Computed properties of Nb3HfCN3 (I4mm)

This crystal was derived from Ti3HfCN3 (I4mm; itself made from TiN by substitution) by replacing Ti by Nb.

r2SCAN: meta-GGA DFT, gave the structure
HSE06: hybrid DFT, relaxed for itself
PBEsol: plane-wave DFT, relaxed for itself
MACE-MPA-0: machine-learned potential, relaxed for itself

Computing times, on virtual CPUs of a shared Intel Xeon server
Method | k-points | One run
r2SCAN | 13×13×13 | 3.6 min on 1 CPU
PBEsol | 13×13×13 | 2.2 min on 1 CPU
r2SCAN+D3(BJ) | 13×13×13 | 2.9 min on 1 CPU
HSE06 | 11×11×11 | 67 s on 16 CPUs
MACE-MPA-0 | n/a | under 1 s on 1 CPU
PBEsol+DMFT (w2dynamics) | 12×12×12 | not given
One run is the wall time to compute the 8-atom cell from scratch, at fixed geometry with those k-points, plus any analysis of its bands, orbitals and charges, which differs between methods. DMFT's k-points and times are for primitive cells, which can have fewer atoms, and one run covers its bands and all the iterations of its loop.

The formation energy's elemental references include diamond-cubic C. HSE06 tends to make a metal's bands too wide and its moments too large, so a GGA is often nearer to measurement. The density of states is a broadened average over interpolated bands, and can be 20% or more from the value at the Fermi level itself.

The crystal is tetragonal (I4mm). Its primitive cell in POSCAR format:
Nb3HfCN3
1.0
-2.2239 2.2239 4.4911
2.2239 -2.2239 4.4911
2.2239 2.2239 -4.4911
C N Nb Hf
1 3 3 1
Direct
0.7486 0.7486 0
0.2511 0.2511 0
0.5017 0.0017 0.5
0.0017 0.5017 0.5
0.9909 0.9909 0
0.252 0.752 0.5
0.752 0.252 0.5
0.5019 0.5019 0

Property | r2SCAN | HSE06 | PBEsol | MACE-MPA-0
Formation energy (eV/atom) | −1.205 | −1.130 | −1.209 | −1.052
Volume per atom (Å³) | 11.11 | 10.92 | 10.87 | 11.30
Bulk modulus (GPa) | n/a | n/a | 313 | 284
Density of states at E_F (states/eV per atom) | 0.46 | 0.39 | 0.45 | n/a
Shear modulus (GPa) | n/a | n/a | 168 | 96
Debye temperature from elasticity (K) | n/a | n/a | 621 | 477
Highest phonon at Γ (cm⁻¹) | n/a | n/a | 648 | 610

It has no band gap in r2SCAN, and the states at the Fermi level are mainly Nb d. It has none in HSE06 either. Dynamical mean-field theory (PBEsol+DMFT in w2dynamics; U = 3.1 eV and J = 0.48 eV on Nb d; a static U of 6 eV on N p) describes the paramagnet at 600 K. Such results depend on U and J, and some true Mott insulators stay metals. The paramagnet is a Fermi liquid. It has a mass enhancement of 1.1 and no large unscreened d moment.

At 0 K, PBEsol finds an imaginary vibration in a supercell of 512 atoms, which may only come from too few k-points.